Relaxed structures: La3Pt2

In La3Pt2, one La atom in 18 (10-fold site) was replaced by Sr, Pr or Lu. All runs used one cell of 30 atoms, in which the atoms and the lattice relaxed.

La3Pt2 (R-3), relaxed in r2SCAN:
{"group": "R-3", "cell": {"a": 9.133, "c": 17.416}, "sites": [["La", "3a", 0, 0, 0], ["La", "6c", 0, 0, 0.199], ["La", "18f", 0.0144, 0.2625, 0.5912], ["Pt", "18f", 0.017, 0.6139, 0.5716]]}

La3Pt2 (R-3), relaxed in PBEsol:
{"group": "R-3", "cell": {"a": 9.006, "c": 17.125}, "sites": [["La", "3a", 0, 0, 0], ["La", "6c", 0, 0, 0.1999], ["La", "18f", 0.0139, 0.2601, 0.5918], ["Pt", "18f", 0.0187, 0.6132, 0.5704]]}

La3Pt2 (R-3), relaxed in HSE06:
{"group": "R-3", "cell": {"a": 9.182, "c": 17.297}, "sites": [["La", "3a", 0, 0, 0], ["La", "6c", 0, 0, 0.2007], ["La", "18f", 0.0162, 0.2637, 0.5913], ["Pt", "18f", 0.0183, 0.6128, 0.5707]]}

Sr substituting for La (10-fold site) in La3Pt2 (R-3), 1 in 18, relaxed in r2SCAN:
{"group": "R3", "cell": {"a": 9.179, "c": 34.632}, "sites": [["La", "3a", 0, 0, 0.0997], ["La", "3a", 0, 0, 0.3998], ["La", "3a", 0, 0, 0.4995], ["La", "3a", 0, 0, 0.6003], ["La", "3a", 0, 0, 0.9992], ["La", "9b", 0.0124, 0.7484, 0.2045], ["La", "9b", 0.0162, 0.7526, 0.7048], ["La", "9b", 0.0831, 0.4028, 0.9626], ["La", "9b", 0.0835, 0.401, 0.4619], ["Pt", "9b", 0.0182, 0.4055, 0.714], ["Pt", "9b", 0.0279, 0.4068, 0.2139], ["Pt", "9b", 0.0613, 0.7175, 0.6201], ["Pt", "9b", 0.0686, 0.7187, 0.1192], ["Sr", "3a", 0, 0, 0.8986]]}

Sr substituting for La (10-fold site) in La3Pt2 (R-3), 1 in 18, relaxed in PBEsol:
{"group": "R3", "cell": {"a": 9.047, "c": 34.082}, "sites": [["La", "3a", 0, 0, 0.0998], ["La", "3a", 0, 0, 0.3996], ["La", "3a", 0, 0, 0.4997], ["La", "3a", 0, 0, 0.6011], ["La", "3a", 0, 0, 0.9987], ["La", "9b", 0.0122, 0.7519, 0.2044], ["La", "9b", 0.0156, 0.754, 0.7045], ["La", "9b", 0.0848, 0.4028, 0.4623], ["La", "9b", 0.0869, 0.4063, 0.9626], ["Pt", "9b", 0.0197, 0.4078, 0.7146], ["Pt", "9b", 0.0296, 0.4108, 0.2148], ["Pt", "9b", 0.0657, 0.7192, 0.6193], ["Pt", "9b", 0.0708, 0.7195, 0.1187], ["Sr", "3a", 0, 0, 0.8977]]}

Sr substituting for La (10-fold site) in La3Pt2 (R-3), 1 in 18, relaxed in HSE06:
{"group": "R3", "cell": {"a": 9.233, "c": 34.395}, "sites": [["La", "3a", 0, 0, 0.0008], ["La", "3a", 0, 0, 0.3989], ["La", "3a", 0, 0, 0.5006], ["La", "3a", 0, 0, 0.6014], ["La", "3a", 0, 0, 0.8992], ["La", "9b", 0.0144, 0.2646, 0.7038], ["La", "9b", 0.0189, 0.267, 0.205], ["La", "9b", 0.0824, 0.6812, 0.4623], ["La", "9b", 0.0872, 0.6856, 0.9618], ["Pt", "9b", 0.0107, 0.6153, 0.7136], ["Pt", "9b", 0.0178, 0.613, 0.2147], ["Pt", "9b", 0.0752, 0.353, 0.6189], ["Pt", "9b", 0.0776, 0.3633, 0.1188], ["Sr", "3a", 0, 0, 0.1024]]}

Lu substituting for La (10-fold site) in La3Pt2 (R-3), 1 in 18, relaxed in r2SCAN:
{"group": "R3", "cell": {"a": 9.073, "c": 34.879}, "sites": [["La", "3a", 0, 0, 0.0003], ["La", "3a", 0, 0, 0.0998], ["La", "3a", 0, 0, 0.4011], ["La", "3a", 0, 0, 0.5011], ["La", "3a", 0, 0, 0.5995], ["La", "9b", 0.0072, 0.7446, 0.2045], ["La", "9b", 0.0133, 0.7529, 0.7041], ["La", "9b", 0.0843, 0.4011, 0.9614], ["La", "9b", 0.0866, 0.406, 0.4627], ["Lu", "3a", 0, 0, 0.9023], ["Pt", "9b", 0.0043, 0.3996, 0.2145], ["Pt", "9b", 0.0163, 0.4027, 0.7141], ["Pt", "9b", 0.0704, 0.7196, 0.1194], ["Pt", "9b", 0.0761, 0.7194, 0.6179]]}

Lu substituting for La (10-fold site) in La3Pt2 (R-3), 1 in 18, relaxed in PBEsol:
{"group": "R3", "cell": {"a": 8.955, "c": 34.288}, "sites": [["La", "3a", 0, 0, 0.3999], ["La", "3a", 0, 0, 0.4988], ["La", "3a", 0, 0, 0.5994], ["La", "3a", 0, 0, 0.8998], ["La", "3a", 0, 0, 0.9995], ["La", "9b", 0.0131, 0.2587, 0.2038], ["La", "9b", 0.0157, 0.263, 0.7049], ["La", "9b", 0.0816, 0.6751, 0.4624], ["La", "9b", 0.0878, 0.6792, 0.9629], ["Lu", "3a", 0, 0, 0.0981], ["Pt", "9b", 0.0192, 0.6133, 0.2146], ["Pt", "9b", 0.0247, 0.6137, 0.7158], ["Pt", "9b", 0.0685, 0.3405, 0.1184], ["Pt", "9b", 0.0715, 0.3513, 0.6186]]}

Lu substituting for La (10-fold site) in La3Pt2 (R-3), 1 in 18, relaxed in HSE06:
{"group": "R3", "cell": {"a": 9.12, "c": 34.698}, "sites": [["La", "3a", 0, 0, 0.0007], ["La", "3a", 0, 0, 0.1013], ["La", "3a", 0, 0, 0.3997], ["La", "3a", 0, 0, 0.5004], ["La", "3a", 0, 0, 0.5999], ["La", "9b", 0.0089, 0.7443, 0.2044], ["La", "9b", 0.0149, 0.7539, 0.7042], ["La", "9b", 0.0842, 0.3993, 0.9615], ["La", "9b", 0.0881, 0.4057, 0.4625], ["Lu", "3a", 0, 0, 0.9019], ["Pt", "9b", 0.0068, 0.4017, 0.2147], ["Pt", "9b", 0.0185, 0.4064, 0.7147], ["Pt", "9b", 0.0738, 0.7211, 0.1188], ["Pt", "9b", 0.0765, 0.7202, 0.6179]]}
